Orthorhombic Cd3SnS2Se2 from first principles

This crystal was derived from Pb3SnS2Se2 (Pmm2; itself made from PbSe by substitution) by replacing Pb by Cd.

Method
We optimised the atoms and lattice with plane-wave r2SCAN in VASP, keeping the symmetry. For comparison we relaxed it with PBEsol (GPAW) and the machine-learned potential MACE-MPA-0.

Computing times, on virtual CPUs of a shared Intel Xeon server
Method | k-points | One run
r2SCAN (VASP) | 9×6×5 | not given
r2SCAN (GPAW) | 9×6×5 | 3.5 min on 8 CPUs
PBEsol (GPAW) | 9×6×5 | 1.7 min on 4 CPUs
MS2 (VASP) | 9×6×5 | not given
HSE06 (VASP) | 8×6×6 | not given
MACE-MPA-0 | n/a | under 1 s on 1 CPU
One run is the wall time to compute the 8-atom cell from scratch, at fixed geometry with those k-points, plus any analysis of its bands, orbitals and charges, which differs between methods. HSE06 (VASP) takes its exact exchange from every second k-point along each axis.

The formation energy's elemental references include the S8 molecule. The density of states is a broadened average over interpolated bands, and can be 20% or more from the value at the Fermi level itself.

Structure
{"space_group": "Pmm2 (No. 25)", "abc_angstrom": [4.008, 5.663, 7.992], "angles": [90, 90, 90], "sites": [["S", "1b", 0, 0.5, 0.4951], ["S", "1c", 0.5, 0, 0.2421], ["Se", "1b", 0, 0.5, 0.0022], ["Se", "1c", 0.5, 0, 0.7603], ["Sn", "1a", 0, 0, 0.4922], ["Cd", "1a", 0, 0, 0.0109], ["Cd", "1d", 0.5, 0.5, 0.744], ["Cd", "1d", 0.5, 0.5, 0.2532]]}

Properties
Property | Method and value
Formation energy (eV/atom) | r2SCAN gives −0.596, PBEsol gives −0.493, MACE-MPA-0 gives −0.472
Volume per atom (Å³) | r2SCAN gives 22.67, PBEsol gives 21.78, MACE-MPA-0 gives 23.27
Density of states at E_F (states/eV per atom) | r2SCAN gives 0.11, PBEsol gives 0.14

It has no band gap in r2SCAN. It has none in HSE06 either.

Stability
At 0 K, MACE-MPA-0 finds it unstable, with imaginary vibration at the zone centre (down to 46i cm⁻¹).